Relaxed structures: Sn2Si4GeC

Hydrostatic pressure was applied to Sn2Si4GeC. The atoms and the lattice relaxed at each pressure.

Sn2Si4GeC (Pm), at 1.5 GPa, relaxed in r2SCAN (VASP):
{"group": "Pm", "cell": {"a": 6.687, "b": 3.877, "c": 6.755, "beta": 110.34}, "sites": [["C", "1b", 0.0184, 0.5, 0.4884], ["Ge", "1b", 0.5049, 0.5, 0.0003], ["Si", "1a", 0.3906, 0, 0.1303], ["Si", "1a", 0.4745, 0, 0.4893], ["Si", "1b", 0.3338, 0.5, 0.6014], ["Si", "1b", 0.889, 0.5, 0.1848], ["Sn", "1a", 0.8893, 0, 0.5894], ["Sn", "1a", 0.9994, 0, 0.016]]}

Sn2Si4GeC (Pm), at 1.5 GPa, relaxed in PBEsol (GPAW):
{"group": "Pm", "cell": {"a": 6.661, "b": 3.867, "c": 6.742, "beta": 110.24}, "sites": [["C", "1b", 0.0188, 0.5, 0.491], ["Ge", "1b", 0.506, 0.5, 0.9988], ["Si", "1a", 0.39, 0, 0.1302], ["Si", "1a", 0.4747, 0, 0.4899], ["Si", "1b", 0.3338, 0.5, 0.6021], ["Si", "1b", 0.89, 0.5, 0.1875], ["Sn", "1a", 0.8898, 0, 0.5869], ["Sn", "1a", 0.9971, 0, 0.0136]]}

Sn2Si4GeC (Pm), at 3 GPa, relaxed in r2SCAN (VASP):
{"group": "Pm", "cell": {"a": 6.651, "b": 3.856, "c": 6.721, "beta": 110.36}, "sites": [["C", "1b", 0.0186, 0.5, 0.4891], ["Ge", "1b", 0.505, 0.5, 0.9997], ["Si", "1a", 0.3906, 0, 0.1301], ["Si", "1a", 0.4747, 0, 0.4896], ["Si", "1b", 0.3343, 0.5, 0.602], ["Si", "1b", 0.8888, 0.5, 0.1851], ["Sn", "1a", 0.8893, 0, 0.5889], ["Sn", "1a", 0.9987, 0, 0.0154]]}

Sn2Si4GeC (Pm), at 3 GPa, relaxed in PBEsol (GPAW):
{"group": "Pm", "cell": {"a": 6.622, "b": 3.845, "c": 6.707, "beta": 110.25}, "sites": [["C", "1b", 0.0192, 0.5, 0.492], ["Ge", "1b", 0.5062, 0.5, 0.9983], ["Si", "1a", 0.3897, 0, 0.1297], ["Si", "1a", 0.4748, 0, 0.4899], ["Si", "1b", 0.3345, 0.5, 0.6027], ["Si", "1b", 0.8899, 0.5, 0.1881], ["Sn", "1a", 0.8896, 0, 0.5864], ["Sn", "1a", 0.996, 0, 0.0129]]}

Sn2Si4GeC (Pm), at 4.5 GPa, relaxed in r2SCAN (VASP):
{"group": "Pm", "cell": {"a": 6.616, "b": 3.835, "c": 6.689, "beta": 110.37}, "sites": [["C", "1b", 0.0186, 0.5, 0.4901], ["Ge", "1b", 0.5054, 0.5, 0.9989], ["Si", "1a", 0.3908, 0, 0.1296], ["Si", "1a", 0.4747, 0, 0.4895], ["Si", "1b", 0.3346, 0.5, 0.6023], ["Si", "1b", 0.8887, 0.5, 0.1857], ["Sn", "1a", 0.889, 0, 0.5888], ["Sn", "1a", 0.9983, 0, 0.0151]]}

Sn2Si4GeC (Pm), at 4.5 GPa, relaxed in PBEsol (GPAW):
{"group": "Pm", "cell": {"a": 6.586, "b": 3.826, "c": 6.675, "beta": 110.25}, "sites": [["C", "1b", 0.0196, 0.5, 0.4932], ["Ge", "1b", 0.5067, 0.5, 0.9978], ["Si", "1a", 0.3895, 0, 0.129], ["Si", "1a", 0.4747, 0, 0.4897], ["Si", "1b", 0.3352, 0.5, 0.6032], ["Si", "1b", 0.8901, 0.5, 0.189], ["Sn", "1a", 0.8894, 0, 0.5859], ["Sn", "1a", 0.9949, 0, 0.0122]]}

Sn2Si4GeC (Pm), at 6 GPa, relaxed in r2SCAN (VASP):
{"group": "Pm", "cell": {"a": 6.584, "b": 3.816, "c": 6.659, "beta": 110.37}, "sites": [["C", "1b", 0.0187, 0.5, 0.4909], ["Ge", "1b", 0.5057, 0.5, 0.9984], ["Si", "1a", 0.3908, 0, 0.1292], ["Si", "1a", 0.4747, 0, 0.4895], ["Si", "1b", 0.3349, 0.5, 0.6027], ["Si", "1b", 0.8887, 0.5, 0.1862], ["Sn", "1a", 0.8888, 0, 0.5884], ["Sn", "1a", 0.9977, 0, 0.0146]]}

Sn2Si4GeC (Pm), at 6 GPa, relaxed in PBEsol (GPAW):
{"group": "Pm", "cell": {"a": 6.552, "b": 3.807, "c": 6.646, "beta": 110.28}, "sites": [["C", "1b", 0.0204, 0.5, 0.4945], ["Ge", "1b", 0.5069, 0.5, 0.9976], ["Si", "1a", 0.3886, 0, 0.1282], ["Si", "1a", 0.4749, 0, 0.4894], ["Si", "1b", 0.3364, 0.5, 0.604], ["Si", "1b", 0.8902, 0.5, 0.1899], ["Sn", "1a", 0.8895, 0, 0.5852], ["Sn", "1a", 0.9931, 0, 0.0113]]}
